Relaxed structures: V3Ir

Biaxial strain was applied to V3Ir in the (110) plane. Positive strain is tensile. The atoms and the rest of the lattice relaxed, so that the only stress is the imposed one.

V3Ir (Pm-3n), -2.4% biaxial strain in the (110) plane, relaxed in r2SCAN (VASP):
{"group": "Cccm", "cell": {"a": 6.573, "b": 6.873, "c": 4.648}, "sites": [["Ir", "4e", 0.25, 0.25, 0], ["V", "4b", 0, 0.5, 0.25], ["V", "8l", 0.1248, 0.1242, 0.5]]}

V3Ir (Pm-3n), -2.4% biaxial strain in the (110) plane, relaxed in PBEsol (GPAW):
{"group": "Cccm", "cell": {"a": 6.54, "b": 6.843, "c": 4.625}, "sites": [["Ir", "4e", 0.25, 0.25, 0], ["V", "4b", 0, 0.5, 0.25], ["V", "8l", 0.1252, 0.1238, 0.5]]}

V3Ir (Pm-3n), -1.2% biaxial strain in the (110) plane, relaxed in r2SCAN (VASP):
{"group": "Cccm", "cell": {"a": 6.654, "b": 6.802, "c": 4.705}, "sites": [["Ir", "4e", 0.25, 0.25, 0], ["V", "4b", 0, 0.5, 0.25], ["V", "8l", 0.1249, 0.1247, 0.5]]}

V3Ir (Pm-3n), -1.2% biaxial strain in the (110) plane, relaxed in PBEsol (GPAW):
{"group": "Cccm", "cell": {"a": 6.621, "b": 6.769, "c": 4.681}, "sites": [["Ir", "4e", 0.25, 0.25, 0], ["V", "4b", 0, 0.5, 0.25], ["V", "8l", 0.125, 0.1245, 0.5]]}

V3Ir (Pm-3n), +1.2% biaxial strain in the (110) plane, relaxed in r2SCAN (VASP):
{"group": "Cccm", "cell": {"a": 6.671, "b": 6.815, "c": 4.819}, "sites": [["Ir", "4e", 0.25, 0.25, 0], ["V", "4b", 0, 0.5, 0.25], ["V", "8l", 0.1252, 0.1252, 0.5]]}

V3Ir (Pm-3n), +1.2% biaxial strain in the (110) plane, relaxed in PBEsol (GPAW):
{"group": "Cccm", "cell": {"a": 6.637, "b": 6.781, "c": 4.795}, "sites": [["Ir", "4e", 0.25, 0.25, 0], ["V", "4b", 0, 0.5, 0.25], ["V", "8l", 0.1255, 0.1251, 0.5]]}

V3Ir (Pm-3n), +2.4% biaxial strain in the (110) plane, relaxed in r2SCAN (VASP):
{"group": "Cccm", "cell": {"a": 6.611, "b": 6.896, "c": 4.876}, "sites": [["Ir", "4e", 0.25, 0.25, 0], ["V", "4b", 0, 0.5, 0.25], ["V", "8l", 0.1254, 0.1254, 0.5]]}

V3Ir (Pm-3n), +2.4% biaxial strain in the (110) plane, relaxed in PBEsol (GPAW):
{"group": "Cccm", "cell": {"a": 6.576, "b": 6.862, "c": 4.852}, "sites": [["Ir", "4e", 0.25, 0.25, 0], ["V", "4b", 0, 0.5, 0.25], ["V", "8l", 0.1258, 0.1252, 0.5]]}

V3Ir (Pm-3n), +2.4% biaxial strain in the (110) plane, other dimensions held, relaxed in r2SCAN (VASP):
{"group": "Cccm", "cell": {"a": 6.734, "b": 6.896, "c": 4.876}, "sites": [["Ir", "4e", 0.25, 0.25, 0], ["V", "4b", 0, 0.5, 0.25], ["V", "8l", 0.1252, 0.1253, 0.5]]}

V3Ir (Pm-3n), +2.4% biaxial strain in the (110) plane, other dimensions held, relaxed in PBEsol (GPAW):
{"group": "Cccm", "cell": {"a": 6.701, "b": 6.862, "c": 4.852}, "sites": [["Ir", "4e", 0.25, 0.25, 0], ["V", "4b", 0, 0.5, 0.25], ["V", "8l", 0.1254, 0.1252, 0.5]]}
